Tetragonal In3GaAs3Sb from first principles

The starting structure is that of InAs (Fm-3m), with 1/4 of the In replaced by Ga and 1/4 of the As replaced by Sb in one ordered arrangement.

Method
Structure relaxed by r2SCAN in the program VASP. Relaxed separately: PBEsol (VASP) and the machine-learned potential PET-OMAD-S.

Computing times, on virtual CPUs of a shared Intel Xeon server
Method | k-points | One run
r2SCAN (VASP) | 9×9×3 | 4.1 min on 1 CPU
PBEsol (VASP) | 9×9×3 | 2.1 min on 1 CPU
r2SCAN+rVV10 (VASP) | 9×9×3 | 3.5 min on 2 CPUs
HSE06 (VASP) | 10×10×4 | 53 min on 16 CPUs
PET-OMAD-S | n/a | under 1 s on 1 CPU
One run is the wall time to compute the 8-atom cell from scratch, at fixed geometry with those k-points, plus any analysis of its bands, orbitals and charges, which differs between methods. HSE06 (VASP) takes its exact exchange from every second k-point along each axis.

A machine-learned potential finds that this structure, once disturbed, distorts and gains at least 232 meV per atom. Optical values are for the mean permittivity over polarisations, from direct transitions, broadened by 0.1 eV or more, and lack excitons, local fields and phonons. They have a k-mesh of their own (18×18×6), which can leave them a few per cent off. Free electrons have Gaussian fillings of 0.2 eV here, and an assumed damping of 0.1 eV. In tests on known metals, the reflectance of orange or red light was typically 5 points off, but up to 30 in coloured ones such as copper and gold.

Structure
The crystal is tetragonal (P4/mmm). Its primitive cell in JSON:
{"lattice_angstrom": [[4.0667, 0.0, 0.0], [0.0, 4.0667, 0.0], [0.0, 0.0, 11.4353]], "species": ["Ga", "As", "As", "As", "In", "In", "In", "Sb"], "fractional": [[0.0, 0.0, 0.0], [0.0, 0.0, 0.7707], [0.5, 0.5, 0.0], [0.0, 0.0, 0.2293], [0.5, 0.5, 0.2369], [0.0, 0.0, 0.5], [0.5, 0.5, 0.7631], [0.5, 0.5, 0.5]]}

Properties
Property | Method and value
Formation energy (eV/atom) | r2SCAN gives −0.040, PBEsol gives 0.017, PET-OMAD-S gives 0.015
Volume per atom (Å³) | r2SCAN gives 23.64, PBEsol gives 23.16, PET-OMAD-S gives 23.13
Reflectance at 589 nm (%) | r2SCAN gives 63.4, PBEsol gives 71.9
Refractive index at 589 nm | r2SCAN gives 4.54, PBEsol gives 3.74

It has no band gap in r2SCAN. It has none in HSE06 either. The tight-binding model GFN1-xTB has no result, as it failed a test of convergence.

Stability
At 0 K, PET-OMAD-S finds it unstable, with imaginary vibration at the zone centre (down to 54i cm⁻¹).